Relaxed structures: Cs2CdSnCl6

In Cs2CdSnCl6, every Cl atom was replaced by Br or I. Each began in the structure of Cs2CdSnCl6, and the atoms and the lattice relaxed within its symmetry.

Cs2CdSnCl6 (Fm-3m), relaxed in PBEsol (Quantum ESPRESSO):
{"group": "Fm-3m", "cell": {"a": 10.719}, "sites": [["Cd", "4a", 0, 0, 0], ["Cl", "24e", 0, 0, 0.2427], ["Cs", "8c", 0.25, 0.25, 0.25], ["Sn", "4b", 0, 0, 0.5]]}

Cs2CdSnCl6 (Fm-3m), relaxed in PBEsol+D3 (GPAW):
{"group": "Fm-3m", "cell": {"a": 10.663}, "sites": [["Cd", "4a", 0, 0, 0], ["Cl", "24e", 0, 0, 0.2429], ["Cs", "8c", 0.25, 0.25, 0.25], ["Sn", "4b", 0, 0, 0.5]]}

Cs2CdSnCl6 (Fm-3m), relaxed in BEEF-vdW (VASP):
{"group": "Fm-3m", "cell": {"a": 11.065}, "sites": [["Cd", "4a", 0, 0, 0], ["Cl", "24e", 0, 0, 0.2431], ["Cs", "8c", 0.25, 0.25, 0.25], ["Sn", "4b", 0, 0, 0.5]]}

Cs2CdSnCl6 (Fm-3m), relaxed in WC (SIESTA):
{"group": "Fm-3m", "cell": {"a": 10.772}, "sites": [["Cd", "4a", 0, 0, 0], ["Cl", "24e", 0, 0, 0.2429], ["Cs", "8c", 0.25, 0.25, 0.25], ["Sn", "4b", 0, 0, 0.5]]}

Cs2CdSnBr6 (Fm-3m), relaxed in PBEsol (Quantum ESPRESSO):
{"group": "Fm-3m", "cell": {"a": 11.246}, "sites": [["Br", "24e", 0, 0, 0.2437], ["Cd", "4a", 0, 0, 0], ["Cs", "8c", 0.25, 0.25, 0.25], ["Sn", "4b", 0, 0, 0.5]]}

Cs2CdSnBr6 (Fm-3m), relaxed in r2SCAN (VASP):
{"group": "Fm-3m", "cell": {"a": 11.375}, "sites": [["Br", "24e", 0, 0, 0.2437], ["Cd", "4a", 0, 0, 0], ["Cs", "8c", 0.25, 0.25, 0.25], ["Sn", "4b", 0, 0, 0.5]]}

Cs2CdSnBr6 (Fm-3m), relaxed in PBEsol+D3 (GPAW):
{"group": "Fm-3m", "cell": {"a": 11.175}, "sites": [["Br", "24e", 0, 0, 0.244], ["Cd", "4a", 0, 0, 0], ["Cs", "8c", 0.25, 0.25, 0.25], ["Sn", "4b", 0, 0, 0.5]]}

Cs2CdSnBr6 (Fm-3m), relaxed in BEEF-vdW (VASP):
{"group": "Fm-3m", "cell": {"a": 11.634}, "sites": [["Br", "24e", 0, 0, 0.244], ["Cd", "4a", 0, 0, 0], ["Cs", "8c", 0.25, 0.25, 0.25], ["Sn", "4b", 0, 0, 0.5]]}

Cs2CdSnBr6 (Fm-3m), relaxed in WC (SIESTA):
{"group": "Fm-3m", "cell": {"a": 11.302}, "sites": [["Br", "24e", 0, 0, 0.2439], ["Cd", "4a", 0, 0, 0], ["Cs", "8c", 0.25, 0.25, 0.25], ["Sn", "4b", 0, 0, 0.5]]}

Cs2CdSnI6 (Fm-3m), unstable to distortion according to a learned potential, relaxed in PBEsol (Quantum ESPRESSO):
{"group": "Fm-3m", "cell": {"a": 12.025}, "sites": [["Cd", "4a", 0, 0, 0], ["Cs", "8c", 0.25, 0.25, 0.25], ["I", "24e", 0, 0, 0.2447], ["Sn", "4b", 0, 0, 0.5]]}

Cs2CdSnI6 (Fm-3m), unstable to distortion according to a learned potential, relaxed in r2SCAN (VASP):
{"group": "Fm-3m", "cell": {"a": 12.205}, "sites": [["Cd", "4a", 0, 0, 0], ["Cs", "8c", 0.25, 0.25, 0.25], ["I", "24e", 0, 0, 0.2449], ["Sn", "4b", 0, 0, 0.5]]}

Cs2CdSnI6 (Fm-3m), unstable to distortion according to a learned potential, relaxed in PBEsol+D3 (GPAW):
{"group": "Fm-3m", "cell": {"a": 11.947}, "sites": [["Cd", "4a", 0, 0, 0], ["Cs", "8c", 0.25, 0.25, 0.25], ["I", "24e", 0, 0, 0.2451], ["Sn", "4b", 0, 0, 0.5]]}

Cs2CdSnI6 (Fm-3m), unstable to distortion according to a learned potential, relaxed in BEEF-vdW (VASP):
{"group": "Fm-3m", "cell": {"a": 12.453}, "sites": [["Cd", "4a", 0, 0, 0], ["Cs", "8c", 0.25, 0.25, 0.25], ["I", "24e", 0, 0, 0.245], ["Sn", "4b", 0, 0, 0.5]]}

Cs2CdSnI6 (Fm-3m), unstable to distortion according to a learned potential, relaxed in WC (SIESTA):
{"group": "Fm-3m", "cell": {"a": 12.093}, "sites": [["Cd", "4a", 0, 0, 0], ["Cs", "8c", 0.25, 0.25, 0.25], ["I", "24e", 0, 0, 0.245], ["Sn", "4b", 0, 0, 0.5]]}

Cs2CdSnBr6 (Fm-3m), held on the lattice of Cs2CdSnCl6, relaxed in HSE06 (VASP):
{"group": "Fm-3m", "cell": {"a": 10.886}, "sites": [["Br", "24e", 0, 0, 0.2444], ["Cd", "4a", 0, 0, 0], ["Cs", "8c", 0.25, 0.25, 0.25], ["Sn", "4b", 0, 0, 0.5]]}

Cs2CdSnBr6 (Fm-3m), held on the lattice of Cs2CdSnCl6, relaxed in PBEsol (Quantum ESPRESSO):
{"group": "Fm-3m", "cell": {"a": 10.719}, "sites": [["Br", "24e", 0, 0, 0.2444], ["Cd", "4a", 0, 0, 0], ["Cs", "8c", 0.25, 0.25, 0.25], ["Sn", "4b", 0, 0, 0.5]]}

Cs2CdSnBr6 (Fm-3m), held on the lattice of Cs2CdSnCl6, relaxed in r2SCAN (VASP):
{"group": "Fm-3m", "cell": {"a": 10.823}, "sites": [["Br", "24e", 0, 0, 0.2447], ["Cd", "4a", 0, 0, 0], ["Cs", "8c", 0.25, 0.25, 0.25], ["Sn", "4b", 0, 0, 0.5]]}

Cs2CdSnBr6 (Fm-3m), held on the lattice of Cs2CdSnCl6, relaxed in PBEsol+D3 (GPAW):
{"group": "Fm-3m", "cell": {"a": 10.663}, "sites": [["Br", "24e", 0, 0, 0.2448], ["Cd", "4a", 0, 0, 0], ["Cs", "8c", 0.25, 0.25, 0.25], ["Sn", "4b", 0, 0, 0.5]]}

Cs2CdSnBr6 (Fm-3m), held on the lattice of Cs2CdSnCl6, relaxed in BEEF-vdW (VASP):
{"group": "Fm-3m", "cell": {"a": 11.065}, "sites": [["Br", "24e", 0, 0, 0.2446], ["Cd", "4a", 0, 0, 0], ["Cs", "8c", 0.25, 0.25, 0.25], ["Sn", "4b", 0, 0, 0.5]]}

Cs2CdSnBr6 (Fm-3m), held on the lattice of Cs2CdSnCl6, relaxed in WC (SIESTA):
{"group": "Fm-3m", "cell": {"a": 10.772}, "sites": [["Br", "24e", 0, 0, 0.2445], ["Cd", "4a", 0, 0, 0], ["Cs", "8c", 0.25, 0.25, 0.25], ["Sn", "4b", 0, 0, 0.5]]}
